Computed properties of TiGeSe (P4/nmm)

This crystal was derived from HfGeSe (P4/nmm) by replacing Hf by Ti.

r2SCAN: meta-GGA DFT (VASP), gave the structure
PBEsol: plane-wave DFT (GPAW), relaxed for itself
PET-MAD-S 1.6: machine-learned potential, relaxed for itself

Computing times, on virtual CPUs of a shared AMD EPYC server
Method | k-points | One run
r2SCAN (VASP) | 10×10×5 | not given
r2SCAN (GPAW) | 10×10×5 | 1.7 min on 6 CPUs
PBEsol (GPAW) | 10×10×5 | 97 s on 2 CPUs
MGGAC (VASP) | 10×10×5 | not given
HSE06 (VASP) | 6×6×3 | not given
PET-MAD-S 1.6 | n/a | under 1 s on 1 CPU
PBEsol+DMFT (w2dynamics) | 12×12×6 | not given
One run is the wall time to compute the 6-atom cell from scratch, at fixed geometry with those k-points, plus any analysis of its bands, orbitals and charges, which differs between methods. DMFT's k-points and times are for primitive cells, which can have fewer atoms, and one run covers its bands and all the iterations of its loop.

{"space_group": "P4/nmm (No. 129, origin choice 1)", "abc_angstrom": [3.601, 3.601, 7.906], "angles": [90, 90, 90], "sites": [["Ge", "2a", 0, 0, 0], ["Se", "2c", 0, 0.5, 0.3782], ["Ti", "2c", 0.5, 0, 0.2626]]}

Property | r2SCAN | PBEsol | PET-MAD-S 1.6
Formation energy (eV/atom) | −0.863 | −0.874 | −0.882
Volume per atom (Å³) | 17.09 | 16.58 | 17.14
Bulk modulus (GPa) | n/a | n/a | 107

It has no band gap in r2SCAN. Dynamical mean-field theory (PBEsol+DMFT in w2dynamics; U = 3.7 eV and J = 0.57 eV on Ti d; a static U of 3 eV on Se p) describes the paramagnet at 600 K. Such results depend on U and J, and some true Mott insulators stay metals. The paramagnet is a Fermi liquid. It has a mass enhancement of 1.1 and no large unscreened d moment.

At 0 K, PET-MAD-S 1.6 finds no imaginary vibration in a supercell of 24 atoms.